Relaxed structures: Zr2NbCN2

One point defect at a time was put into Zr2NbCN2: N-on-C antisite; Zr vacancy; Nb vacancy. The perfect cell has 30 atoms. Its lattice was held, and the atoms relaxed.

A neutral N-on-C antisite in Zr2NbCN2 (I4/mmm), 30-atom cell, relaxed in r2SCAN:
{"group": "I4/m", "cell": {"a": 7.176, "c": 13.809}, "sites": [["C", "8h", 0.1042, 0.3025, 0.5], ["N", "2a", 0, 0, 0], ["N", "4e", 0, 0, 0.3299], ["N", "16i", 0.1006, 0.3, 0.1679], ["Nb", "2b", 0, 0, 0.5], ["Nb", "8h", 0.108, 0.3095, 0], ["Zr", "4e", 0, 0, 0.1581], ["Zr", "16i", 0.0998, 0.3, 0.3384]]}

A neutral N-on-C antisite in Zr2NbCN2 (I4/mmm), 30-atom cell, relaxed in PBEsol:
{"group": "I4/m", "cell": {"a": 7.13, "c": 13.662}, "sites": [["C", "8h", 0.1029, 0.3014, 0.5], ["N", "2a", 0, 0, 0], ["N", "4e", 0, 0, 0.3311], ["N", "16i", 0.1006, 0.3002, 0.1672], ["Nb", "2b", 0, 0, 0.5], ["Nb", "8h", 0.1058, 0.3078, 0], ["Zr", "4e", 0, 0, 0.1595], ["Zr", "16i", 0.1001, 0.3003, 0.3373]]}

A neutral Zr vacancy in Zr2NbCN2 (I4/mmm), 30-atom cell, relaxed in r2SCAN:
{"group": "I4", "cell": {"a": 7.176, "c": 13.809}, "sites": [["C", "2a", 0, 0, 0.4015], ["C", "8c", 0.0978, 0.2982, 0.9007], ["N", "2a", 0, 0, 0.0575], ["N", "2a", 0, 0, 0.7331], ["N", "8c", 0.1009, 0.2991, 0.5676], ["N", "8c", 0.1032, 0.3166, 0.2329], ["Nb", "2a", 0, 0, 0.8956], ["Nb", "8c", 0.0938, 0.2925, 0.3973], ["Zr", "2a", 0, 0, 0.5699], ["Zr", "8c", 0.099, 0.2969, 0.0641], ["Zr", "8c", 0.1212, 0.3075, 0.7388]]}

A neutral Zr vacancy in Zr2NbCN2 (I4/mmm), 30-atom cell, relaxed in PBEsol:
{"group": "I4", "cell": {"a": 7.13, "c": 13.662}, "sites": [["C", "2a", 0, 0, 0.5999], ["C", "8c", 0.0988, 0.2989, 0.1005], ["N", "2a", 0, 0, 0.2585], ["N", "2a", 0, 0, 0.9335], ["N", "8c", 0.1003, 0.299, 0.7669], ["N", "8c", 0.1027, 0.3152, 0.4336], ["Nb", "2a", 0, 0, 0.0957], ["Nb", "8c", 0.0954, 0.2946, 0.5978], ["Zr", "2a", 0, 0, 0.7687], ["Zr", "8c", 0.0981, 0.2965, 0.2654], ["Zr", "8c", 0.1191, 0.3061, 0.9373]]}

A neutral Nb vacancy in Zr2NbCN2 (I4/mmm), 30-atom cell, relaxed in r2SCAN:
{"group": "I4/m", "cell": {"a": 7.176, "c": 13.809}, "sites": [["C", "2b", 0, 0, 0.5], ["C", "8h", 0.1003, 0.307, 0], ["N", "4e", 0, 0, 0.1775], ["N", "16i", 0.0994, 0.2997, 0.3337], ["Nb", "8h", 0.1209, 0.3049, 0.5], ["Zr", "4e", 0, 0, 0.3408], ["Zr", "16i", 0.097, 0.2955, 0.1602]]}

A neutral Nb vacancy in Zr2NbCN2 (I4/mmm), 30-atom cell, relaxed in PBEsol:
{"group": "I4/m", "cell": {"a": 7.13, "c": 13.662}, "sites": [["C", "2b", 0, 0, 0.5], ["C", "8h", 0.1008, 0.3064, 0], ["N", "4e", 0, 0, 0.1761], ["N", "16i", 0.0994, 0.2996, 0.3342], ["Nb", "8h", 0.1173, 0.3035, 0.5], ["Zr", "4e", 0, 0, 0.3399], ["Zr", "16i", 0.0973, 0.2957, 0.1614]]}
